Relaxed structures: Mn2AsCl

In Mn2AsCl, every As atom was replaced by P or Sb. Each began in the structure of Mn2AsCl, and the atoms and the lattice relaxed within its symmetry.

Mn2SbCl (P3m1), held on the lattice of Mn2AsCl, spin-polarized, relaxed in PBEsol (GPAW):
{"group": "P3m1", "cell": {"a": 4.065, "c": 6.498}, "sites": [["Cl", "1a", 0, 0, 0.9545], ["Mn", "1a", 0, 0, 0.5752], ["Mn", "1c", "2/3", "1/3", 0.822], ["Sb", "1c", "2/3", "1/3", 0.4023]]}
